Zr3HfCu2 (P4/mmm)

This crystal was derived from Sc3HfCu2 (P4/mmm) by replacing Sc by Zr.

Method
The geometry is from r2SCAN (500 eV cutoff) under symmetry constraints. Values from the hybrid HSE06 follow a separate relaxation.

Computing times, on virtual CPUs of a shared AMD EPYC server
Method | k-points | One run
r2SCAN | 13×13×4 | 59 s on 1 CPU
r2SCAN (second run) | 13×13×4 | 39 s on 1 CPU
HSE06 | 11×11×3 | 48 s on 6 CPUs
One run is the wall time to compute the 6-atom cell from scratch, at fixed geometry with those k-points, plus any analysis of its bands, orbitals and charges, which differs between methods.

The plasma energy is the unscreened one, from the bands' slopes on the Fermi surface, which was sampled on a fine grid of its own, and not on the k-mesh. It is not the plasmon's energy, which is shifted by transitions between bands. Among metals that have been measured, Drude fits to optical data mostly come within 10% of such values for simple and noble metals. They are up to about 40% lower for transition metals and their compounds, and lower still for strongly correlated ones. The mean over directions is a root mean square. Spin-orbit coupling can matter with Hf: in tests on metals with 5d elements, it lowered the plasma energy by 5% typically and 17% at most. The product ρλ of resistivity and mean free path follows from the Fermi surface alone, which was sampled on a fine grid of its own, and not on the k-mesh. It assumes one mean free path λ for all electrons, and gives neither ρ nor λ by itself. The smaller it is, the less resistivity a thin film's or wire's surfaces add. As a guide to real films it is rough: among metals that have been measured, fits to resistivity against thickness match it for some, and are larger for most, at times tenfold. The mean over directions is a harmonic one, and can be far from the value in any one direction: here the values in the basal plane and along c differ by a factor of up to 1.9. Spin-orbit coupling can matter with Hf: in tests on W and Pt, it raised ρλ by 10 to 25%. HSE06 tends to make a metal's bands too wide and its moments too large, so a GGA is often nearer to measurement.

Structure
data_Zr3HfCu2
_symmetry_space_group_name_H-M 'P4/mmm'
_symmetry_Int_Tables_number 123
_cell_length_a 3.191
_cell_length_b 3.191
_cell_length_c 11.241
_cell_angle_alpha 90
_cell_angle_beta 90
_cell_angle_gamma 90
loop_
_atom_site_label
_atom_site_fract_x
_atom_site_fract_y
_atom_site_fract_z
Zr1 0 0 0
Zr2 0 0 0.3058
Cu1 0.5 0.5 0.15
Hf1 0.5 0.5 0.5

Properties
Property | r2SCAN | HSE06
Formation energy (eV/atom) | −0.080 | −0.045
Volume per atom (Å³) | 19.07 | 19.32
Drude plasma energy (mean over directions), in eV | 3.44 | n/a
Resistivity times mean free path, ρλ (mean over directions), in 10⁻¹⁶ Ω m² | 14.0 | n/a

It has no band gap in r2SCAN. It has none in HSE06 either.

Stability
At 0 K, PBEsol in a DFT program finds an imaginary vibration in a supercell of 192 atoms, which may only come from too few k-points.